Relaxed structures: TiMnRhGe

Biaxial strain was applied to TiMnRhGe in the (001) plane. Positive strain is tensile. The atoms and the rest of the lattice relaxed, so that the only stress is the imposed one.

TiMnRhGe (F-43m), relaxed in HSE06 (our DFT code):
{"group": "F-43m", "cell": {"a": 5.928}, "sites": [["Ge", "4b", 0, 0, 0.5], ["Mn", "4c", 0.25, 0.25, 0.25], ["Rh", "4d", 0.25, 0.25, 0.75], ["Ti", "4a", 0, 0, 0]]}

TiMnRhGe (F-43m), relaxed in LAK (VASP):
{"group": "F-43m", "cell": {"a": 6.02}, "sites": [["Ge", "4b", 0, 0, 0.5], ["Mn", "4d", 0.25, 0.25, 0.75], ["Rh", "4c", 0.25, 0.25, 0.25], ["Ti", "4a", 0, 0, 0]]}

TiMnRhGe (F-43m), relaxed in HISS (our DFT code):
{"group": "F-43m", "cell": {"a": 5.912}, "sites": [["Ge", "4b", 0, 0, 0.5], ["Mn", "4c", 0.25, 0.25, 0.25], ["Rh", "4d", 0.25, 0.25, 0.75], ["Ti", "4a", 0, 0, 0]]}

TiMnRhGe (F-43m), -1.6% biaxial strain in the (001) plane, relaxed in HSE06 (our DFT code):
{"group": "I-4m2", "cell": {"a": 4.125, "c": 6.002}, "sites": [["Ge", "2b", 0, 0, 0.5], ["Mn", "2d", 0, 0.5, 0.75], ["Rh", "2c", 0, 0.5, 0.25], ["Ti", "2a", 0, 0, 0]]}

TiMnRhGe (F-43m), -1.6% biaxial strain in the (001) plane, relaxed in PBEsol (GPAW):
{"group": "I-4m2", "cell": {"a": 4.122, "c": 6.008}, "sites": [["Ge", "2b", 0, 0, 0.5], ["Mn", "2d", 0, 0.5, 0.75], ["Rh", "2c", 0, 0.5, 0.25], ["Ti", "2a", 0, 0, 0]]}

TiMnRhGe (F-43m), -1.6% biaxial strain in the (001) plane, relaxed in r2SCAN (our DFT code):
{"group": "I-4m2", "cell": {"a": 4.134, "c": 6.02}, "sites": [["Ge", "2b", 0, 0, 0.5], ["Mn", "2d", 0, 0.5, 0.75], ["Rh", "2c", 0, 0.5, 0.25], ["Ti", "2a", 0, 0, 0]]}

TiMnRhGe (F-43m), -1.6% biaxial strain in the (001) plane, relaxed in LDA (our DFT code):
{"group": "I-4m2", "cell": {"a": 4.077, "c": 5.943}, "sites": [["Ge", "2b", 0, 0, 0.5], ["Mn", "2d", 0, 0.5, 0.75], ["Rh", "2c", 0, 0.5, 0.25], ["Ti", "2a", 0, 0, 0]]}

TiMnRhGe (F-43m), -1.6% biaxial strain in the (001) plane, relaxed in LAK (VASP):
{"group": "I-4m2", "cell": {"a": 4.188, "c": 6.098}, "sites": [["Ge", "2b", 0, 0, 0.5], ["Mn", "2d", 0, 0.5, 0.75], ["Rh", "2c", 0, 0.5, 0.25], ["Ti", "2a", 0, 0, 0]]}

TiMnRhGe (F-43m), -1.6% biaxial strain in the (001) plane, relaxed in HISS (our DFT code):
{"group": "I-4m2", "cell": {"a": 4.114, "c": 5.985}, "sites": [["Ge", "2b", 0, 0, 0.5], ["Mn", "2d", 0, 0.5, 0.75], ["Rh", "2c", 0, 0.5, 0.25], ["Ti", "2a", 0, 0, 0]]}

TiMnRhGe (F-43m), -0.8% biaxial strain in the (001) plane, relaxed in HSE06 (our DFT code):
{"group": "I-4m2", "cell": {"a": 4.158, "c": 5.964}, "sites": [["Ge", "2b", 0, 0, 0.5], ["Mn", "2d", 0, 0.5, 0.75], ["Rh", "2c", 0, 0.5, 0.25], ["Ti", "2a", 0, 0, 0]]}

TiMnRhGe (F-43m), -0.8% biaxial strain in the (001) plane, relaxed in PBEsol (GPAW):
{"group": "I-4m2", "cell": {"a": 4.155, "c": 5.964}, "sites": [["Ge", "2b", 0, 0, 0.5], ["Mn", "2d", 0, 0.5, 0.75], ["Rh", "2c", 0, 0.5, 0.25], ["Ti", "2a", 0, 0, 0]]}

TiMnRhGe (F-43m), -0.8% biaxial strain in the (001) plane, relaxed in r2SCAN (our DFT code):
{"group": "I-4m2", "cell": {"a": 4.168, "c": 5.98}, "sites": [["Ge", "2b", 0, 0, 0.5], ["Mn", "2d", 0, 0.5, 0.75], ["Rh", "2c", 0, 0.5, 0.25], ["Ti", "2a", 0, 0, 0]]}

TiMnRhGe (F-43m), -0.8% biaxial strain in the (001) plane, relaxed in LDA (our DFT code):
{"group": "I-4m2", "cell": {"a": 4.11, "c": 5.9}, "sites": [["Ge", "2b", 0, 0, 0.5], ["Mn", "2d", 0, 0.5, 0.75], ["Rh", "2c", 0, 0.5, 0.25], ["Ti", "2a", 0, 0, 0]]}

TiMnRhGe (F-43m), -0.8% biaxial strain in the (001) plane, relaxed in LAK (VASP):
{"group": "I-4m2", "cell": {"a": 4.222, "c": 6.058}, "sites": [["Ge", "2b", 0, 0, 0.5], ["Mn", "2d", 0, 0.5, 0.75], ["Rh", "2c", 0, 0.5, 0.25], ["Ti", "2a", 0, 0, 0]]}

TiMnRhGe (F-43m), -0.8% biaxial strain in the (001) plane, relaxed in HISS (our DFT code):
{"group": "I-4m2", "cell": {"a": 4.147, "c": 5.947}, "sites": [["Ge", "2b", 0, 0, 0.5], ["Mn", "2d", 0, 0.5, 0.75], ["Rh", "2c", 0, 0.5, 0.25], ["Ti", "2a", 0, 0, 0]]}

TiMnRhGe (F-43m), +0.8% biaxial strain in the (001) plane, relaxed in HSE06 (our DFT code):
{"group": "I-4m2", "cell": {"a": 4.225, "c": 5.895}, "sites": [["Ge", "2b", 0, 0, 0.5], ["Mn", "2d", 0, 0.5, 0.75], ["Rh", "2c", 0, 0.5, 0.25], ["Ti", "2a", 0, 0, 0]]}

TiMnRhGe (F-43m), +0.8% biaxial strain in the (001) plane, relaxed in PBEsol (GPAW):
{"group": "I-4m2", "cell": {"a": 4.222, "c": 5.886}, "sites": [["Ge", "2b", 0, 0, 0.5], ["Mn", "2d", 0, 0.5, 0.75], ["Rh", "2c", 0, 0.5, 0.25], ["Ti", "2a", 0, 0, 0]]}

TiMnRhGe (F-43m), +0.8% biaxial strain in the (001) plane, relaxed in r2SCAN (our DFT code):
{"group": "I-4m2", "cell": {"a": 4.235, "c": 5.906}, "sites": [["Ge", "2b", 0, 0, 0.5], ["Mn", "2d", 0, 0.5, 0.75], ["Rh", "2c", 0, 0.5, 0.25], ["Ti", "2a", 0, 0, 0]]}

TiMnRhGe (F-43m), +0.8% biaxial strain in the (001) plane, relaxed in LDA (our DFT code):
{"group": "I-4m2", "cell": {"a": 4.177, "c": 5.823}, "sites": [["Ge", "2b", 0, 0, 0.5], ["Mn", "2c", 0, 0.5, 0.25], ["Rh", "2d", 0, 0.5, 0.75], ["Ti", "2a", 0, 0, 0]]}

TiMnRhGe (F-43m), +0.8% biaxial strain in the (001) plane, relaxed in LAK (VASP):
{"group": "I-4m2", "cell": {"a": 4.291, "c": 5.982}, "sites": [["Ge", "2b", 0, 0, 0.5], ["Mn", "2d", 0, 0.5, 0.75], ["Rh", "2c", 0, 0.5, 0.25], ["Ti", "2a", 0, 0, 0]]}

TiMnRhGe (F-43m), +0.8% biaxial strain in the (001) plane, relaxed in HISS (our DFT code):
{"group": "I-4m2", "cell": {"a": 4.214, "c": 5.88}, "sites": [["Ge", "2b", 0, 0, 0.5], ["Mn", "2d", 0, 0.5, 0.75], ["Rh", "2c", 0, 0.5, 0.25], ["Ti", "2a", 0, 0, 0]]}

TiMnRhGe (F-43m), +1.6% biaxial strain in the (001) plane, relaxed in HSE06 (our DFT code):
{"group": "I-4m2", "cell": {"a": 4.259, "c": 5.864}, "sites": [["Ge", "2b", 0, 0, 0.5], ["Mn", "2d", 0, 0.5, 0.75], ["Rh", "2c", 0, 0.5, 0.25], ["Ti", "2a", 0, 0, 0]]}

TiMnRhGe (F-43m), +1.6% biaxial strain in the (001) plane, relaxed in PBEsol (GPAW):
{"group": "I-4m2", "cell": {"a": 4.256, "c": 5.851}, "sites": [["Ge", "2b", 0, 0, 0.5], ["Mn", "2d", 0, 0.5, 0.75], ["Rh", "2c", 0, 0.5, 0.25], ["Ti", "2a", 0, 0, 0]]}

TiMnRhGe (F-43m), +1.6% biaxial strain in the (001) plane, relaxed in r2SCAN (our DFT code):
{"group": "I-4m2", "cell": {"a": 4.269, "c": 5.873}, "sites": [["Ge", "2b", 0, 0, 0.5], ["Mn", "2d", 0, 0.5, 0.75], ["Rh", "2c", 0, 0.5, 0.25], ["Ti", "2a", 0, 0, 0]]}

TiMnRhGe (F-43m), +1.6% biaxial strain in the (001) plane, relaxed in LDA (our DFT code):
{"group": "I-4m2", "cell": {"a": 4.21, "c": 5.787}, "sites": [["Ge", "2b", 0, 0, 0.5], ["Mn", "2d", 0, 0.5, 0.75], ["Rh", "2c", 0, 0.5, 0.25], ["Ti", "2a", 0, 0, 0]]}

TiMnRhGe (F-43m), +1.6% biaxial strain in the (001) plane, relaxed in LAK (VASP):
{"group": "I-4m2", "cell": {"a": 4.325, "c": 5.948}, "sites": [["Ge", "2b", 0, 0, 0.5], ["Mn", "2d", 0, 0.5, 0.75], ["Rh", "2c", 0, 0.5, 0.25], ["Ti", "2a", 0, 0, 0]]}

TiMnRhGe (F-43m), +1.6% biaxial strain in the (001) plane, relaxed in HISS (our DFT code):
{"group": "I-4m2", "cell": {"a": 4.248, "c": 5.849}, "sites": [["Ge", "2b", 0, 0, 0.5], ["Mn", "2d", 0, 0.5, 0.75], ["Rh", "2c", 0, 0.5, 0.25], ["Ti", "2a", 0, 0, 0]]}

TiMnRhGe (F-43m), +1.6% biaxial strain in the (001) plane, other dimensions held, relaxed in HSE06 (our DFT code):
{"group": "I-4m2", "cell": {"a": 4.259, "c": 5.928}, "sites": [["Ge", "2b", 0, 0, 0.5], ["Mn", "2d", 0, 0.5, 0.75], ["Rh", "2c", 0, 0.5, 0.25], ["Ti", "2a", 0, 0, 0]]}

TiMnRhGe (F-43m), +1.6% biaxial strain in the (001) plane, other dimensions held, relaxed in PBEsol (GPAW):
{"group": "I-4m2", "cell": {"a": 4.256, "c": 5.924}, "sites": [["Ge", "2b", 0, 0, 0.5], ["Mn", "2d", 0, 0.5, 0.75], ["Rh", "2c", 0, 0.5, 0.25], ["Ti", "2a", 0, 0, 0]]}

TiMnRhGe (F-43m), +1.6% biaxial strain in the (001) plane, other dimensions held, relaxed in r2SCAN (our DFT code):
{"group": "I-4m2", "cell": {"a": 4.269, "c": 5.942}, "sites": [["Ge", "2b", 0, 0, 0.5], ["Mn", "2d", 0, 0.5, 0.75], ["Rh", "2c", 0, 0.5, 0.25], ["Ti", "2a", 0, 0, 0]]}

TiMnRhGe (F-43m), +1.6% biaxial strain in the (001) plane, other dimensions held, relaxed in LDA (our DFT code):
{"group": "I-4m2", "cell": {"a": 4.21, "c": 5.86}, "sites": [["Ge", "2b", 0, 0, 0.5], ["Mn", "2d", 0, 0.5, 0.75], ["Rh", "2c", 0, 0.5, 0.25], ["Ti", "2a", 0, 0, 0]]}

TiMnRhGe (F-43m), +1.6% biaxial strain in the (001) plane, other dimensions held, relaxed in LAK (VASP):
{"group": "I-4m2", "cell": {"a": 4.325, "c": 6.02}, "sites": [["Ge", "2b", 0, 0, 0.5], ["Mn", "2d", 0, 0.5, 0.75], ["Rh", "2c", 0, 0.5, 0.25], ["Ti", "2a", 0, 0, 0]]}

TiMnRhGe (F-43m), +1.6% biaxial strain in the (001) plane, other dimensions held, relaxed in HISS (our DFT code):
{"group": "I-4m2", "cell": {"a": 4.248, "c": 5.912}, "sites": [["Ge", "2b", 0, 0, 0.5], ["Mn", "2d", 0, 0.5, 0.75], ["Rh", "2c", 0, 0.5, 0.25], ["Ti", "2a", 0, 0, 0]]}
